Crystal record: Sb3S2 (I4/mmm)

This crystal was modelled from Nb3S2 (I4/mmm) by replacing Nb by Sb.

Method
Our DFT code relaxed the cell in r2SCAN+rVV10, with our DFT code's soft PAW datasets, plane waves to 500 eV, Gaussian smearing of 0.1 eV. That geometry also served for the hybrid HSE06 (our DFT code). A copy was also relaxed with rVV10 (our DFT code) and LDA (VASP).

Computing times, on virtual CPUs of a shared AMD EPYC server
Method | k-points | One run
r2SCAN+rVV10 (our DFT code) | 12×12×12 | 83 s on 1 CPU
r2SCAN+rVV10 (VASP) | 12×12×12 | not given
rVV10 (our DFT code) | 12×12×12 | 68 s on 1 CPU
LDA (VASP) | 12×12×12 | not given
r2SCAN (VASP) | 12×12×12 | not given
HSE06 (our DFT code) | 10×10×10 | 1.9 min on 12 CPUs
HSE03+SOC (our DFT code) | 10×10×10 | 5 min on 16 CPUs
One run is the wall time to compute the 5-atom cell from scratch, at fixed geometry with those k-points, plus any analysis of its bands, orbitals and charges, which differs between methods.

A machine-learned potential finds that this structure, once disturbed, distorts and gains at least 111 meV per atom. The formation energy's elemental references include the S8 molecule. HSE06 tends to make a metal's bands too wide and its moments too large, so a GGA is often nearer to measurement. The density of states is a broadened average over interpolated bands, and can be 20% or more from the value at the Fermi level itself.

Properties
Property | r2SCAN+rVV10 | HSE06 | rVV10 | LDA
Formation energy (eV/atom) | 0.158 | n/a | 0.079 | 0.032
Volume per atom (Å³) | 24.00 | n/a | 25.56 | 22.89
Density of states at E_F (states/eV per atom) | 0.47 | 0.40 | 0.59 | 0.53
Highest phonon at Γ (cm⁻¹) | n/a | n/a | 145 | n/a

It has no band gap in r2SCAN+rVV10, and the states at the Fermi level are mainly Sb p and S p. It has none in HSE06 or HSE03+SOC either. VdW-DF2 in the program VASP has no result, as its relaxation didn't settle in 14 steps.

Stability
At 0 K, rVV10 finds it unstable, with imaginary vibration at the zone centre (down to 99i cm⁻¹). In r2SCAN+rVV10 it is unstable against its elements.

Structure
The crystal is tetragonal (I4/mmm). Its primitive cell in extended XYZ format, in Å:
5
Lattice="0 -3.7612 0 -3.7612 0 0 1.8806 -1.8806 -8.4827" pbc="T T T"
S -1.881 -1.881 -5.498
S 0 -3.761 -2.984
Sb 0 0 0
Sb -1.881 -1.881 -2.24
Sb 0 -3.761 -6.242